Relaxed structures from a DFT study of interstitial Mg in GaP (F-43m)

They can include metastable forms, forms that only their symmetry keeps from distorting, and reference structures, such as a clean host or a free molecule. Many lattices were held, and may come from another functional.

A supercell with the defect (32 Ga, 1 Mg and 32 P atoms, charge +2), relaxed in r2SCAN:
65
Lattice="0 10.9335 0 -10.9335 0 0 0 0 10.9335" pbc="T T T"
Ga -5.467 0 0.009
Ga -8.192 2.741 0.008
Ga -5.467 5.467 0.008
Ga 0 5.466 0.009
Ga -2.742 8.192 0.008
Ga 0 0 0.123
Ga -2.798 2.798 0.064
Ga -8.136 8.136 0.064
P -9.548 1.385 1.387
P -4.109 1.361 1.376
P -6.831 4.102 1.369
P -1.361 4.109 1.376
P -9.573 6.824 1.376
P -4.102 6.831 1.369
P -1.386 9.548 1.387
P -6.824 9.572 1.376
Ga -8.191 0 2.733
Ga -2.743 0 2.733
Ga -5.467 2.741 2.733
Ga 0 2.743 2.733
Ga -8.192 5.467 2.733
Ga -2.742 5.467 2.733
Ga -5.467 8.192 2.733
Ga 0 8.19 2.733
P -6.825 1.361 4.091
P -1.385 1.385 4.079
P -9.573 4.109 4.091
P -4.102 4.102 4.098
P -6.831 6.831 4.098
P -1.361 6.824 4.091
P -9.548 9.548 4.079
P -4.109 9.572 4.091
Ga 0 0 5.343
Ga -8.136 2.797 5.402
Ga -2.798 8.136 5.402
Ga -5.467 0 5.457
Ga -2.742 2.741 5.458
Ga -5.467 5.466 5.458
Ga 0 5.467 5.457
Ga -8.192 8.192 5.458
P -9.528 1.405 6.794
P -4.121 1.385 6.815
P -6.824 4.109 6.839
P -1.385 4.12 6.815
P -9.548 6.813 6.815
P -4.109 6.824 6.839
P -6.813 9.548 6.815
P -1.406 9.527 6.794
Ga -8.077 0 8.2
Ga -2.857 0 8.2
Mg -0.001 0 8.2
Ga -5.467 2.743 8.2
Ga 0 2.857 8.2
Ga -8.191 5.466 8.2
Ga -2.743 5.466 8.2
Ga 0 8.076 8.2
Ga -5.467 8.19 8.2
P -6.813 1.385 9.585
P -1.406 1.406 9.606
P -9.548 4.12 9.585
P -4.109 4.109 9.561
P -6.825 6.824 9.561
P -1.385 6.813 9.585
P -9.528 9.528 9.605
P -4.121 9.548 9.585

A supercell with the defect (108 Ga, 1 Mg and 108 P atoms, charge +2), relaxed in r2SCAN:
217
Lattice="0 16.4002 0 -16.4002 0 0 0 0 16.4002" pbc="T T T"
Ga -5.492 0.004 0.012
Ga -13.657 2.744 0.01
Ga -8.202 2.738 0.005
Ga -10.929 5.471 0.002
Ga -5.479 5.479 0.008
Ga -0.005 5.491 0.011
Ga -13.662 8.198 0.005
Ga -8.2 8.2 0.004
Ga -2.739 8.201 0.006
Ga -16.396 10.908 0.012
Ga -10.921 10.921 0.008
Ga -5.472 10.928 0.003
Ga -8.199 13.661 0.006
Ga -2.745 13.655 0.012
Ga -10.909 16.395 0.011
Ga -0.001 -0.001 0.134
Ga -2.807 2.806 0.074
Ga -13.594 13.593 0.074
P -15.014 1.387 1.396
P -9.562 1.37 1.373
P -4.115 1.358 1.381
P -12.296 4.105 1.371
P -6.836 4.102 1.369
P -1.359 4.114 1.381
P -15.031 6.838 1.373
P -9.566 6.834 1.369
P -4.103 6.835 1.37
P -12.298 9.564 1.369
P -6.835 9.565 1.369
P -1.371 9.561 1.374
P -15.042 12.286 1.381
P -9.565 12.297 1.37
P -4.106 12.294 1.373
P -12.286 15.041 1.381
P -6.839 15.03 1.374
P -1.388 15.012 1.397
Ga -8.201 0 2.74
Ga -10.929 2.736 2.737
Ga -5.479 2.742 2.746
Ga -13.664 5.471 2.737
Ga -8.201 5.47 2.737
Ga -2.742 5.479 2.746
Ga -10.93 8.199 2.737
Ga -5.471 8.201 2.737
Ga 0 8.2 2.74
Ga -13.659 10.921 2.746
Ga -8.199 10.93 2.737
Ga -2.737 10.928 2.739
Ga -10.921 13.658 2.746
Ga -5.472 13.663 2.739
Ga -2.745 0.004 2.758
Ga -0.005 2.744 2.758
Ga -16.396 13.655 2.758
Ga -13.656 16.395 2.758
P -12.293 1.37 4.105
P -6.837 1.366 4.104
P -1.369 1.368 4.107
P -15.03 4.107 4.105
P -9.566 4.102 4.101
P -4.103 4.102 4.102
P -12.298 6.834 4.101
P -6.834 6.834 4.101
P -1.367 6.836 4.104
P -15.034 9.563 4.103
P -9.566 9.566 4.101
P -4.103 9.565 4.102
P -12.298 12.298 4.102
P -6.835 12.297 4.102
P -1.371 12.293 4.106
P -15.032 15.032 4.107
P -9.564 15.033 4.104
P -4.107 15.03 4.106
Ga -10.927 0 5.467
Ga -5.473 0 5.467
Ga 0 0 5.467
Ga -13.661 2.739 5.465
Ga -8.2 2.738 5.466
Ga -2.738 2.738 5.468
Ga -10.93 5.471 5.465
Ga -5.47 5.47 5.468
Ga 0 5.473 5.467
Ga -13.662 8.2 5.466
Ga -8.2 8.2 5.467
Ga -2.737 8.2 5.467
Ga -10.93 10.93 5.468
Ga -5.471 10.93 5.466
Ga 0 10.927 5.467
Ga -13.662 13.662 5.468
Ga -8.2 13.663 5.467
Ga -2.739 13.661 5.466
P -15.031 1.369 6.826
P -9.563 1.367 6.83
P -4.107 1.37 6.828
P -12.297 4.103 6.83
P -6.834 4.102 6.832
P -1.37 4.107 6.828
P -15.033 6.837 6.83
P -9.566 6.834 6.832
P -4.102 6.834 6.833
P -12.298 9.566 6.832
P -6.834 9.566 6.833
P -1.367 9.563 6.83
P -15.031 12.294 6.828
P -9.566 12.298 6.833
P -4.103 12.297 6.832
P -12.293 15.031 6.828
P -6.837 15.033 6.83
P -1.369 15.032 6.827
Ga -13.655 0.006 8.175
Ga -8.2 0 8.194
Ga -16.395 2.745 8.175
Ga -10.92 2.743 8.187
Ga -5.471 2.736 8.196
Ga -13.657 5.48 8.187
Ga -8.198 5.471 8.196
Ga -2.736 5.471 8.196
Ga -10.93 8.202 8.196
Ga -5.47 8.199 8.197
Ga 0 8.2 8.194
Ga -13.664 10.929 8.196
Ga -8.201 10.93 8.197
Ga -2.742 10.921 8.188
Ga -10.929 13.664 8.196
Ga -5.479 13.658 8.188
Ga -0.005 13.656 8.176
Ga -2.744 16.395 8.176
P -1.386 1.387 9.536
P -15.013 15.014 9.536
P -12.285 1.36 9.552
P -6.838 1.37 9.56
P -15.04 4.115 9.552
P -9.564 4.103 9.564
P -4.105 4.105 9.562
P -12.297 6.836 9.564
P -6.834 6.834 9.565
P -1.37 6.839 9.56
P -15.03 9.562 9.56
P -9.566 9.566 9.565
P -4.103 9.564 9.565
P -12.296 12.296 9.562
P -6.836 12.298 9.565
P -1.359 12.286 9.553
P -9.561 15.031 9.56
P -4.114 15.041 9.553
Ga 0 0 10.8
Ga -10.909 0.006 10.922
Ga -8.198 2.739 10.928
Ga -2.743 2.744 10.923
Ga -13.592 2.808 10.859
Ga -16.395 5.491 10.922
Ga -10.92 5.48 10.924
Ga -5.471 5.471 10.931
Ga -13.661 8.202 10.928
Ga -8.2 8.2 10.929
Ga -2.738 8.198 10.928
Ga -10.929 10.929 10.931
Ga -5.479 10.921 10.925
Ga -0.005 10.909 10.923
Ga -2.807 13.593 10.861
Ga -13.657 13.657 10.923
Ga -8.202 13.662 10.928
Ga -5.491 16.395 10.923
P -14.992 1.408 12.258
P -9.559 1.369 12.298
P -4.13 1.387 12.28
P -12.285 4.115 12.307
P -6.838 4.107 12.297
P -1.386 4.13 12.279
P -15.031 6.841 12.298
P -9.563 6.837 12.3
P -4.107 6.838 12.297
P -12.293 9.562 12.297
P -6.837 9.563 12.3
P -1.369 9.56 12.299
P -15.013 12.27 12.28
P -9.562 12.294 12.297
P -4.115 12.285 12.308
P -12.27 15.014 12.279
P -6.84 15.032 12.299
P -1.407 14.993 12.26
Ga -13.534 0 13.667
Ga -8.2 0 13.667
Ga -2.867 -0.001 13.668
Mg 0 0 13.667
Ga -10.909 2.745 13.661
Ga -5.491 2.744 13.672
Ga 0 2.866 13.667
Ga -13.655 5.491 13.661
Ga -8.2 5.473 13.667
Ga -2.744 5.491 13.672
Ga -10.927 8.2 13.667
Ga -5.473 8.2 13.667
Ga 0 8.2 13.667
Ga -13.656 10.909 13.672
Ga -8.201 10.927 13.667
Ga -2.745 10.908 13.663
Ga -0.001 13.533 13.668
Ga -10.909 13.656 13.672
Ga -5.492 13.655 13.663
P -6.84 1.368 15.035
P -9.561 4.107 15.036
P -4.114 4.114 15.026
P -12.293 6.839 15.036
P -6.837 6.836 15.034
P -1.369 6.84 15.035
P -15.032 9.56 15.035
P -9.564 9.563 15.034
P -4.107 9.561 15.037
P -12.286 12.286 15.026
P -6.839 12.293 15.037
P -9.56 15.032 15.035
P -12.27 1.387 15.053
P -1.407 1.407 15.074
P -15.013 4.13 15.053
P -1.388 12.269 15.055
P -14.993 14.993 15.074
P -4.131 15.012 15.055

A supercell with the defect (32 Ga, 1 Mg and 32 P atoms, charge +2), relaxed in HSE06 with r2SCAN's correction to the forces for the k-mesh:
65
Lattice="0 10.9251 0 -10.9251 0 0 0 0 10.9251" pbc="T T T"
Ga -5.463 -0.001 0.009
Ga -8.186 2.739 0.009
Ga -5.463 5.462 0.009
Ga -0.001 5.462 0.009
Ga -2.74 8.185 0.008
Ga -0.001 0 0.121
Ga -2.797 2.796 0.066
Ga -8.129 8.128 0.066
P -9.541 1.384 1.385
P -4.106 1.36 1.374
P -6.826 4.099 1.368
P -1.359 4.107 1.375
P -9.565 6.819 1.374
P -4.099 6.826 1.367
P -1.384 9.542 1.385
P -6.819 9.566 1.375
Ga -8.186 -0.001 2.732
Ga -2.741 -0.001 2.732
Ga -5.463 2.738 2.732
Ga -0.001 2.739 2.732
Ga -8.187 5.462 2.732
Ga -2.74 5.462 2.732
Ga -5.463 8.185 2.732
Ga -0.001 8.184 2.732
P -6.819 1.36 4.088
P -1.384 1.384 4.077
P -9.566 4.106 4.088
P -4.099 4.099 4.094
P -6.826 6.826 4.094
P -1.359 6.819 4.087
P -9.541 9.541 4.077
P -4.106 9.566 4.087
Ga -0.001 -0.001 5.342
Ga -8.13 2.796 5.398
Ga -2.797 8.128 5.398
Ga -5.463 -0.001 5.454
Ga -2.74 2.739 5.455
Ga -5.463 5.462 5.455
Ga -0.001 5.462 5.454
Ga -8.186 8.185 5.455
P -9.521 1.404 6.789
P -4.117 1.384 6.81
P -6.819 4.106 6.834
P -1.384 4.117 6.81
P -9.541 6.808 6.809
P -4.106 6.819 6.834
P -6.808 9.541 6.81
P -1.404 9.52 6.789
Ga -8.074 -0.001 8.194
Ga -2.853 0 8.194
Mg -0.001 0 8.194
Ga -5.463 2.739 8.195
Ga 0 2.851 8.194
Ga -8.186 5.462 8.195
Ga -2.741 5.462 8.194
Ga 0 8.072 8.194
Ga -5.463 8.184 8.194
P -6.809 1.384 9.578
P -1.405 1.405 9.599
P -9.541 4.117 9.578
P -4.106 4.107 9.553
P -6.819 6.819 9.553
P -1.384 6.809 9.577
P -9.52 9.521 9.598
P -4.116 9.541 9.577

A supercell with the defect (32 Ga, 1 Mg and 32 P atoms, charge +2), relaxed in PBEsol with r2SCAN's correction to the forces for the k-mesh:
65
Lattice="0 10.9486 0 -10.9486 0 0 0 0 10.9486" pbc="T T T"
Ga -5.476 -0.001 0.008
Ga -8.204 2.745 0.009
Ga -5.475 5.473 0.009
Ga -0.001 5.473 0.008
Ga -2.747 8.202 0.01
Ga -2.806 2.803 0.069
Ga -8.145 8.143 0.069
Ga -0.001 10.947 0.119
P -9.56 1.388 1.388
P -4.116 1.361 1.379
P -6.84 4.109 1.37
P -1.361 4.116 1.378
P -9.588 6.833 1.379
P -4.108 6.84 1.371
P -6.832 9.588 1.378
P -1.388 9.561 1.388
Ga -8.205 -0.001 2.738
Ga -2.745 -0.001 2.738
Ga -5.475 2.745 2.738
Ga -0.001 2.744 2.738
Ga -8.204 5.474 2.738
Ga -2.746 5.473 2.738
Ga -5.475 8.203 2.738
Ga -0.001 8.203 2.738
P -6.832 1.362 4.095
P -1.387 1.388 4.085
P -9.587 4.117 4.095
P -4.108 4.109 4.103
P -6.84 6.841 4.103
P -1.361 6.833 4.095
P -9.56 9.561 4.085
P -4.115 9.588 4.095
Ga -0.001 -0.001 5.357
Ga -8.145 2.804 5.407
Ga -2.806 8.143 5.408
Ga -5.475 -0.001 5.468
Ga -2.746 2.745 5.467
Ga -5.475 5.474 5.467
Ga -0.001 5.474 5.468
Ga -8.204 8.202 5.467
P -9.536 1.412 6.799
P -4.125 1.388 6.823
P -6.832 4.117 6.85
P -1.387 4.126 6.823
P -9.56 6.824 6.823
P -1.411 9.537 6.8
P -6.823 9.561 6.823
P -4.116 6.833 6.85
Ga -8.095 -0.001 8.212
Mg -0.001 0 8.212
Ga -5.475 2.744 8.212
Ga -0.001 2.854 8.212
Ga -8.205 5.474 8.212
Ga -2.745 5.473 8.212
Ga -0.001 8.093 8.213
Ga -5.475 8.203 8.212
Ga -2.856 10.947 8.213
P -6.823 1.388 9.599
P -1.411 1.412 9.623
P -9.56 4.126 9.599
P -4.115 4.116 9.572
P -6.832 6.833 9.572
P -1.388 6.823 9.599
P -9.537 9.538 9.622
P -4.125 9.561 9.599
